Crystal record: YNi4Cu (F-43m)

This crystal was built from ScNi4Cu (F-43m) by replacing Sc by Y.

r2SCAN: meta-GGA DFT (our DFT code), gave the structure
HSE06: hybrid DFT (our DFT code), relaxed for itself
PBEsol: plane-wave DFT (our DFT code), relaxed for itself

Computing times, on virtual CPUs of a shared AMD EPYC server
Method | k-points | One run
r2SCAN (our DFT code) | 9×9×9 | 33 s on 1 CPU
r2SCAN (VASP) | 9×9×9 | not given
PBEsol (our DFT code) | 9×9×9 | 19 s on 1 CPU
TM (VASP) | 9×9×9 | not given
revTPSS (VASP) | 9×9×9 | not given
HISS (our DFT code) | 7×7×7 | 79 s on 4 CPUs
HSE06 (our DFT code) | 7×7×7 | 71 s on 4 CPUs
RPA@r2SCAN (VASP) | n/a | not given
PBEsol+DMFT (w2dynamics) | 16×16×16 | not given
One run is the wall time to compute the 6-atom cell from scratch, at fixed geometry with those k-points, plus any analysis of its bands, orbitals and charges, which differs between methods. The RPA's time for a cell covers about twenty starts of its program, on the primitive cell and several k-meshes, which count as one run. DMFT's k-points and times are for primitive cells, which can have fewer atoms, and one run covers its bands and all the iterations of its loop.

The properties listed below are for a state with no moment on Ni. HSE06 tends to make a metal's bands too wide and its moments too large, so a GGA is often nearer to measurement. The density of states is a broadened average over interpolated bands, and can be 20% or more from the value at the Fermi level itself.

Cubic, F-43m (No. 216), with a = 6.805 Å
Y 4a (0, 0, 0)
Ni 16e (0.124, 0.124, 0.624)
Cu 4c (1/4, 1/4, 1/4)

At 0 K, r2SCAN finds no imaginary vibration at the zone centre. The RPA's numerical error is about 5 meV per atom in a crystal with a clear gap and 15 in one without, or at times three times that, so it doesn't resolve smaller differences. Its formation energies count from magnetic elements whose own energies can be 0.1 to 0.2 eV per atom off. In RPA@r2SCAN (VASP), at the r2SCAN geometry, this crystal's formation energy from the elements is −0.285 eV/atom.

Property | r2SCAN | HSE06 | PBEsol
Formation energy (eV/atom) | −0.225 | −0.208 | −0.268
Volume per atom (Å³) | 13.13 | 13.23 | 12.93
Bulk modulus (GPa) | n/a | 146 | 161
Density of states at E_F (states/eV per atom) | 1.04 | 0.45 | 1.07
Shear modulus (GPa) | n/a | n/a | 67
Debye temperature from elasticity (K) | n/a | n/a | 404

It has no band gap in r2SCAN, and the states at the Fermi level are mainly Ni d. It has none in HISS or HSE06 either. The machine-learned potential SevenNet-0 disagrees on the shear modulus, giving 40 GPa. Dynamical mean-field theory (PBEsol+DMFT in w2dynamics; U = 8.5 eV and J = 0.93 eV on Ni d) describes the paramagnet at 600 K. Such results depend on U and J. The paramagnet is a Fermi liquid. It has a mass enhancement of 1.7 and no large unscreened d moment.

A sample of this composition has been made, with a cell that fits P6/mmm (Myakush et al., 2016).